Relaxed structures: Si5C4Ge

The amount of P in Si5C4Ge was varied, by putting it in place of one C atom (site 1 of 2) in cells of 20 and 10 atoms. In each cell the atoms and the lattice relaxed.

P substituting for C (site 1 of 2) in Si5C4Ge (I-4m2), 12.5% P, relaxed in r2SCAN (VASP):
20
Lattice="0 3.1698 3.185 0 -3.1769 3.192 12.4667 -1.5884 1.596" pbc="T T T"
C 2.938 -1.588 1.596
C 7.211 -1.588 1.596
Si 4.015 -0.004 1.595
Ge 0.129 -3.177 3.192
C 5.081 -3.177 3.192
P 9.777 -3.177 3.192
Si 1.909 -1.596 3.204
Si 6.148 -1.591 3.192
Si 10.861 -1.159 3.192
Ge 0.129 -0.004 3.189
C 5.08 -0.004 3.189
C 9.303 -0.004 3.189
Si 1.909 1.589 3.173
Si 6.148 1.584 3.185
Si 8.255 -0.005 4.676
C 2.965 -1.592 4.785
C 7.213 -1.592 4.785
Si 4.015 -0.003 4.782
Si 8.255 -3.179 4.893
Si 10.861 -2.025 6.377

P substituting for C (site 1 of 2) in Si5C4Ge (I-4m2), 12.5% P, relaxed in PBEsol (VASP):
20
Lattice="0 3.1645 3.1723 0 -3.167 3.1748 12.538 -1.5835 1.5874" pbc="T T T"
C 2.964 -1.584 1.587
C 7.249 -1.584 1.587
Si 4.047 -0.004 1.588
Ge 0.117 -3.167 3.175
C 5.115 -3.167 3.175
P 9.83 -3.167 3.175
Si 1.942 -1.606 3.19
Si 6.182 -1.583 3.176
Si 10.892 -1.165 3.186
Ge 0.144 -0.001 3.174
C 5.114 -0.001 3.174
C 9.354 -0.001 3.174
Si 1.942 1.603 3.157
Si 6.182 1.581 3.171
Si 8.29 0 4.656
C 2.997 -1.585 4.761
C 7.253 -1.585 4.761
Si 4.047 0.001 4.759
Si 8.29 -3.169 4.865
Si 10.892 -2.004 6.336

P substituting for C (site 1 of 2) in Si5C4Ge (I-4m2), 25% P, relaxed in r2SCAN (VASP):
10
Lattice="0 -3.1598 0 0 0 3.1304 -15.2521 -1.5799 -1.5652" pbc="T T T"
C -11.107 -3.16 0
C -6.821 -3.16 0
Si -10.062 -1.58 0
Si -5.765 -1.58 0
Si -12.205 -3.16 1.565
Si -7.917 -3.16 1.565
Si -2.663 -3.16 1.565
Ge -14.137 -1.58 1.565
C -8.964 -1.58 1.565
P -4.245 -1.58 1.565

P substituting for C (site 1 of 2) in Si5C4Ge (I-4m2), 25% P, relaxed in PBEsol (VASP):
10
Lattice="0 -3.1443 0 0 0 3.1161 -14.9134 -1.5722 -1.5581" pbc="T T T"
C -10.932 -3.144 0
C -6.63 -3.144 0
Si -9.878 -1.572 0
Si -5.572 -1.572 0
Si -12.032 -3.144 1.558
Si -7.726 -3.144 1.558
Si -2.439 -3.144 1.558
Ge -13.998 -1.572 1.558
C -8.782 -1.572 1.558
P -4.034 -1.572 1.558
